Relaxed structures: Ge3Si

Films of Ge3Si were cut with (001) or (100) faces. Hydrogen caps every broken bond. Indices refer to the conventional cell of the ordered crystal (P21/m). On the hexagonal axes of the simpler crystal in which Si and Ge aren't told apart, (001) is of the type {0001} and (100) is of the type {10-10}. The in-plane lattice was held at the bulk's, and all atoms relaxed.

Ge3Si (P21/m), relaxed in HSE06:
{"group": "P2_1/m", "cell": {"a": 6.861, "b": 3.965, "c": 13.009, "beta": 90.01}, "sites": [["Ge", "2e", 0.0798, 0.75, 0.3434], ["Ge", "2e", 0.2452, 0.25, 0.0956], ["Ge", "2e", 0.2452, 0.25, 0.9068], ["Ge", "2e", 0.2488, 0.25, 0.4091], ["Ge", "2e", 0.413, 0.75, 0.6532], ["Ge", "2e", 0.4161, 0.75, 0.8433], ["Si", "2e", 0.0829, 0.75, 0.1572], ["Si", "2e", 0.2489, 0.25, 0.5933]]}

The (001) surface of Ge3Si (P21/m), 13.0 Å film, hydrogen-capped, relaxed in HSE06:
20
Lattice="6.8618 0 0 0 3.964 0 0 0 26.6651" pbc="T T F"
H 5.176 2.973 6.539
H 1.681 0.991 6.567
Ge 1.682 0.991 8.109
Ge 5.176 2.973 8.081
Ge 4.003 0.991 8.873
Si 0.566 2.973 8.88
Ge 4.025 0.991 11.338
Ge 0.544 2.973 11.297
Si 5.151 2.973 12.121
Ge 1.705 0.991 12.15
Si 1.705 0.991 14.545
Ge 5.15 2.973 14.515
Ge 2.831 2.973 15.328
Ge 6.311 0.991 15.368
Si 6.289 0.991 17.785
Ge 2.852 2.973 17.792
Ge 1.68 0.991 18.585
Ge 5.174 2.973 18.556
H 1.68 0.991 20.126
H 5.174 2.973 20.098

The (001) surface of Ge3Si (P21/m), 13.0 Å film, hydrogen-capped, relaxed in PBEsol:
20
Lattice="6.8468 0 0 0 3.9553 0 0 0 26.6651" pbc="T T F"
H 5.16 2.966 6.543
H 1.682 0.989 6.572
Ge 1.678 0.989 8.122
Ge 5.164 2.966 8.094
Ge 3.994 0.989 8.886
Si 0.565 2.966 8.89
Ge 4.016 0.989 11.344
Ge 0.543 2.966 11.301
Si 5.14 2.966 12.123
Ge 1.701 0.989 12.154
Si 1.7 0.989 14.542
Ge 5.139 2.966 14.511
Ge 2.824 2.966 15.321
Ge 6.297 0.989 15.364
Si 6.275 0.989 17.776
Ge 2.846 2.966 17.779
Ge 5.162 2.966 18.543
Ge 1.676 0.989 18.571
H 1.68 0.989 20.122
H 5.158 2.966 20.094

The (001) surface of Ge3Si (P21/m), 13.0 Å film, hydrogen-capped, relaxed in r2SCAN:
20
Lattice="6.8526 0 0 0 3.9557 0 0 0 26.6651" pbc="T T F"
H 5.165 2.967 6.55
H 1.684 0.989 6.577
Ge 1.681 0.989 8.115
Ge 5.168 2.967 8.088
Ge 3.997 0.989 8.878
Si 0.565 2.967 8.884
Ge 4.019 0.989 11.34
Ge 0.543 2.967 11.299
Si 5.144 2.967 12.123
Ge 1.703 0.989 12.152
Si 1.702 0.989 14.542
Ge 5.143 2.967 14.513
Ge 2.828 2.967 15.326
Ge 6.303 0.989 15.366
Si 6.281 0.989 17.781
Ge 2.849 2.967 17.787
Ge 5.166 2.967 18.55
Ge 1.678 0.989 18.577
H 1.682 0.989 20.115
H 5.163 2.967 20.088

The (100) surface of Ge3Si (P21/m), 13.7 Å film, hydrogen-capped, relaxed in HSE06:
40
Lattice="3.964 0 0 0 13.0081 0 0 0 28.5089" pbc="T T F"
H 0.991 1.532 6.558
H 0.991 4.994 6.561
H 2.973 8.195 7.703
H 2.973 11.29 7.705
Ge 0.991 2.04 8.013
Ge 0.991 4.493 8.019
Si 2.973 5.287 9.118
Ge 2.973 1.203 9.152
Ge 2.973 7.676 9.155
Ge 2.973 11.765 9.172
Ge 0.991 8.537 10.287
Si 0.991 10.954 10.26
Si 2.973 2.041 11.395
Ge 2.973 4.464 11.37
Ge 0.991 1.242 12.51
Ge 0.991 5.315 12.531
Si 0.991 7.712 12.536
Ge 0.991 11.793 12.505
Ge 2.973 8.493 13.66
Ge 2.973 10.967 13.676
Ge 0.991 2.031 14.833
Ge 0.991 4.505 14.849
Ge 2.973 1.205 16.004
Si 2.973 5.286 15.973
Ge 2.973 7.683 15.978
Ge 2.973 11.756 15.999
Ge 0.991 8.534 17.139
Si 0.991 10.957 17.114
Si 2.973 2.043 18.249
Ge 2.973 4.461 18.222
Ge 0.991 1.233 19.337
Ge 0.991 5.322 19.353
Si 0.991 7.711 19.391
Ge 0.991 11.795 19.357
Ge 2.973 8.505 20.49
Ge 2.973 10.958 20.496
H 0.991 1.708 20.804
H 0.991 4.802 20.806
H 2.973 8.004 21.948
H 2.973 11.466 21.951

The (100) surface of Ge3Si (P21/m), 13.7 Å film, hydrogen-capped, relaxed in PBEsol:
40
Lattice="3.9553 0 0 0 12.9833 0 0 0 28.5089" pbc="T T F"
H 0.989 1.527 6.571
H 0.989 4.986 6.572
H 2.966 8.19 7.71
H 2.966 11.266 7.707
Ge 0.989 2.038 8.035
Ge 0.989 4.486 8.04
Si 2.966 5.279 9.133
Ge 2.966 1.2 9.169
Ge 2.966 7.663 9.17
Ge 2.966 11.742 9.184
Ge 0.989 8.522 10.298
Si 0.989 10.935 10.269
Si 2.966 2.037 11.405
Ge 2.966 4.456 11.379
Ge 0.989 1.241 12.516
Ge 0.989 5.305 12.536
Si 0.989 7.697 12.541
Ge 0.989 11.773 12.508
Ge 2.966 8.477 13.66
Ge 2.966 10.947 13.675
Ge 0.989 2.027 14.834
Ge 0.989 4.496 14.849
Ge 2.966 1.201 16.001
Si 2.966 5.276 15.968
Ge 2.966 7.668 15.973
Ge 2.966 11.733 15.993
Ge 0.989 8.518 17.13
Si 0.989 10.936 17.104
Si 2.966 2.038 18.24
Ge 2.966 4.452 18.21
Ge 0.989 1.231 19.325
Ge 0.989 5.31 19.339
Ge 0.989 11.773 19.34
Si 0.989 7.694 19.376
Ge 2.966 8.487 20.469
Ge 2.966 10.935 20.474
H 0.989 1.707 20.802
H 0.989 4.783 20.799
H 2.966 7.987 21.937
H 2.966 11.446 21.938

The (100) surface of Ge3Si (P21/m), 13.7 Å film, hydrogen-capped, relaxed in r2SCAN:
40
Lattice="3.9557 0 0 0 13.0027 0 0 0 28.5089" pbc="T T F"
H 0.989 1.534 6.579
H 0.989 4.985 6.581
H 2.967 8.186 7.715
H 2.967 11.297 7.713
Ge 0.989 2.04 8.031
Ge 0.989 4.489 8.037
Si 2.967 5.286 9.131
Ge 2.967 1.203 9.165
Ge 2.967 7.671 9.165
Ge 2.967 11.764 9.179
Ge 0.989 8.534 10.292
Si 0.989 10.951 10.264
Si 2.967 2.039 11.404
Ge 2.967 4.461 11.379
Ge 0.989 1.239 12.516
Ge 0.989 5.314 12.536
Si 0.989 7.708 12.538
Ge 0.989 11.789 12.506
Ge 2.967 8.491 13.66
Ge 2.967 10.963 13.675
Ge 0.989 2.03 14.834
Ge 0.989 4.501 14.849
Ge 2.967 1.204 16.003
Si 2.967 5.284 15.971
Ge 2.967 7.679 15.973
Ge 2.967 11.753 15.992
Ge 0.989 8.532 17.13
Si 0.989 10.953 17.105
Si 2.967 2.042 18.245
Ge 2.967 4.458 18.217
Ge 0.989 1.228 19.329
Ge 0.989 5.322 19.344
Ge 0.989 11.79 19.343
Si 0.989 7.707 19.378
Ge 2.967 8.503 20.472
Ge 2.967 10.952 20.478
H 0.989 1.695 20.796
H 0.989 4.806 20.794
H 2.967 8.007 21.928
H 2.967 11.458 21.93
